Relaxed structures: GeSn3Si2N8

Biaxial strain was applied to GeSn3Si2N8 in the (001) plane. Positive strain is tensile. Indices refer to the conventional cell of the ordered crystal (C2). The atoms and the rest of the lattice relaxed, so that the only stress is the imposed one.

GeSn3Si2N8 (C2), -1.5% biaxial strain in the (001) plane, relaxed in PBEsol (GPAW):
{"group": "C2", "cell": {"a": 9.614, "b": 7.032, "c": 6.769, "beta": 132.67}, "sites": [["Ge", "2a", 0, 0.029, 0], ["N", "4c", 0.0373, 0.8874, 0.8017], ["N", "4c", 0.0392, 0.3758, 0.7677], ["N", "4c", 0.2312, 0.1639, 0.2365], ["N", "4c", 0.239, 0.5831, 0.2401], ["Si", "4c", 0.2392, 0.3743, 0.1042], ["Sn", "2b", 0, 0.1959, 0.5], ["Sn", "4c", 0.0943, 0.6282, 0.3525]]}

GeSn3Si2N8 (C2), -0.75% biaxial strain in the (001) plane, relaxed in PBEsol (GPAW):
{"group": "C2", "cell": {"a": 9.687, "b": 7.085, "c": 6.786, "beta": 133.02}, "sites": [["Ge", "2a", 0, 0.0282, 0], ["N", "4c", 0.0392, 0.8842, 0.8065], ["N", "4c", 0.0398, 0.3786, 0.7682], ["N", "4c", 0.2295, 0.165, 0.2359], ["N", "4c", 0.2428, 0.5806, 0.2458], ["Si", "4c", 0.2405, 0.374, 0.1062], ["Sn", "2b", 0, 0.2007, 0.5], ["Sn", "4c", 0.0954, 0.6283, 0.3519]]}

GeSn3Si2N8 (C2), +0.75% biaxial strain in the (001) plane, relaxed in PBEsol (GPAW):
{"group": "C2", "cell": {"a": 9.834, "b": 7.192, "c": 6.81, "beta": 133.7}, "sites": [["Ge", "2a", 0, 0.027, 0], ["N", "4c", 0.0405, 0.3835, 0.7688], ["N", "4c", 0.0431, 0.8783, 0.8156], ["N", "4c", 0.2267, 0.1672, 0.2349], ["N", "4c", 0.2497, 0.5762, 0.2563], ["Si", "4c", 0.2427, 0.3736, 0.1096], ["Sn", "2b", 0, 0.2083, 0.5], ["Sn", "4c", 0.0972, 0.6285, 0.3504]]}

GeSn3Si2N8 (C2), +1.5% biaxial strain in the (001) plane, relaxed in PBEsol (GPAW):
{"group": "C2", "cell": {"a": 9.815, "b": 7.246, "c": 6.822, "beta": 133.5}, "sites": [["Ge", "2a", 0, 0.9734, 0], ["N", "4c", 0.0406, 0.6145, 0.3122], ["N", "4c", 0.045, 0.1242, 0.2702], ["N", "4c", 0.2257, 0.8317, 0.2169], ["N", "4c", 0.2473, 0.9257, 0.7554], ["Si", "4c", 0.2436, 0.6265, 0.376], ["Sn", "2b", 0, 0.7887, 0.5], ["Sn", "4c", 0.0979, 0.3714, 0.8463]]}

GeSn3Si2N8 (C2), +1.5% biaxial strain in the (001) plane, other dimensions held, relaxed in PBEsol (GPAW):
{"group": "C2", "cell": {"a": 9.897, "b": 7.246, "c": 6.846, "beta": 133.71}, "sites": [["Ge", "2a", 0, 0.9743, 0], ["N", "4c", 0.0427, 0.6128, 0.3153], ["N", "4c", 0.0458, 0.1257, 0.27], ["N", "4c", 0.224, 0.8311, 0.2143], ["N", "4c", 0.2451, 0.9267, 0.7549], ["Si", "4c", 0.2435, 0.6263, 0.376], ["Sn", "2b", 0, 0.7875, 0.5], ["Sn", "4c", 0.0994, 0.3714, 0.8469]]}
